Relaxed structures: PdNiSi2

In PdNiSi2, every Ni atom was replaced by Co, Ir or Pt. Each began in the structure of PdNiSi2, and the atoms and the lattice relaxed within its symmetry.

PdIrSi2 (P21/m), relaxed in PBE (VASP):
{"group": "P2_1/m", "cell": {"a": 5.491, "b": 3.534, "c": 6.125, "beta": 90.68}, "sites": [["Ir", "2e", 0.4976, 0.25, 0.6997], ["Pd", "2e", 0.002, 0.75, 0.1981], ["Si", "2e", 0.1971, 0.75, 0.5796], ["Si", "2e", 0.335, 0.25, 0.0757]]}

PdPtSi2 (P21/m), held on the lattice of PdNiSi2, relaxed in PBE (VASP):
{"group": "P2_1/m", "cell": {"a": 5.419, "b": 3.403, "c": 5.939, "beta": 90.47}, "sites": [["Pd", "2e", 0.008, 0.75, 0.1856], ["Pt", "2e", 0.4923, 0.25, 0.6907], ["Si", "2e", 0.1716, 0.75, 0.5747], ["Si", "2e", 0.3274, 0.25, 0.0759]]}
